Relaxed structures: Al2O3

The crystal structure of Al2O3 was changed from Pna21 to R-3 or R3m. The composition was held, and the atoms and the lattice relaxed within each structure's symmetry.

Al2O3 (Pna21), relaxed in PBE (VASP):
{"group": "Pna2_1", "cell": {"a": 4.885, "b": 8.397, "c": 9.029}, "sites": [["Al", "4a", 0.1733, 0.0311, 0.0061], ["Al", "4a", 0.1769, 0.3476, 0.2071], ["Al", "4a", 0.1842, 0.6601, 0.0162], ["Al", "4a", 0.1863, 0.3464, 0.7947], ["O", "4a", 0.0183, 0.1687, 0.1475], ["O", "4a", 0.0215, 0.8242, 0.1348], ["O", "4a", 0.0219, 0.4883, 0.6417], ["O", "4a", 0.1561, 0.3391, 0.4058], ["O", "4a", 0.1568, 0.6687, 0.38], ["O", "4a", 0.1568, 0.9988, 0.4122]]}
